Relaxed structures: SrCaPt3O8

In SrCaPt3O8, every Sr atom was replaced by Mg, Zn or Pb. Each began in the structure of SrCaPt3O8, and the atoms and the lattice relaxed within its symmetry.

CaMgPt3O8 (R3m), relaxed in PBE (Quantum ESPRESSO):
{"group": "R3m", "cell": {"a": 6.211, "c": 14.947}, "sites": [["Ca", "3a", 0, 0, 0.1449], ["Mg", "3a", 0, 0, 0.8546], ["O", "3a", 0, 0, 0.3972], ["O", "3a", 0, 0, 0.601], ["O", "9b", 0.0451, 0.5225, 0.4093], ["O", "9b", 0.177, 0.354, 0.9253], ["Pt", "9b", 0.1675, 0.3351, 0.3328]]}

CaPbPt3O8 (R3m), relaxed in PBE (Quantum ESPRESSO):
{"group": "R3m", "cell": {"a": 6.351, "c": 15.972}, "sites": [["Ca", "3a", 0, 0, 0.8561], ["O", "3a", 0, 0, 0.3921], ["O", "3a", 0, 0, 0.6073], ["O", "9b", 0.0466, 0.5233, 0.4025], ["O", "9b", 0.1814, 0.3627, 0.9327], ["Pb", "3a", 0, 0, 0.1398], ["Pt", "9b", 0.1668, 0.3336, 0.3331]]}
